Relaxed structures: CuZn

Films of CuZn with (110) faces were cut to different thicknesses. Each has the bulk's composition, and bare surfaces. The in-plane lattice was held at the bulk's, and all atoms relaxed.

The (110) surface of CuZn (Pm-3m), 14.7 Å film, relaxed in PBE (Quantum ESPRESSO):
14
Lattice="2.9594 0 0 0 4.1852 0 0 0 25.5592" pbc="T T F"
Zn 1.48 0 6.353
Cu 0 2.093 6.541
Cu 0 0 8.547
Zn 1.48 2.093 8.603
Zn 1.48 0 10.662
Cu 0 2.093 10.697
Cu 0 0 12.78
Zn 1.48 2.093 12.78
Zn 1.48 0 14.898
Cu 0 2.093 14.862
Cu 0 0 17.012
Zn 1.48 2.093 16.956
Cu 0 2.093 19.019
Zn 1.48 0 19.206

The (110) surface of CuZn (Pm-3m), 18.8 Å film, relaxed in PBE (Quantum ESPRESSO):
18
Lattice="2.9594 0 0 0 4.1852 0 0 0 29.7456" pbc="T T F"
Zn 1.48 0 6.37
Cu 0 2.093 6.558
Cu 0 0 8.546
Zn 1.48 2.093 8.609
Zn 1.48 0 10.653
Cu 0 2.093 10.698
Cu 0 0 12.764
Zn 1.48 2.093 12.786
Zn 1.48 0 14.873
Cu 0 2.093 14.873
Cu 0 0 16.982
Zn 1.48 2.093 16.96
Cu 0 2.093 19.048
Zn 1.48 0 19.093
Zn 1.48 2.093 21.136
Cu 0 0 21.2
Cu 0 2.093 23.188
Zn 1.48 0 23.376
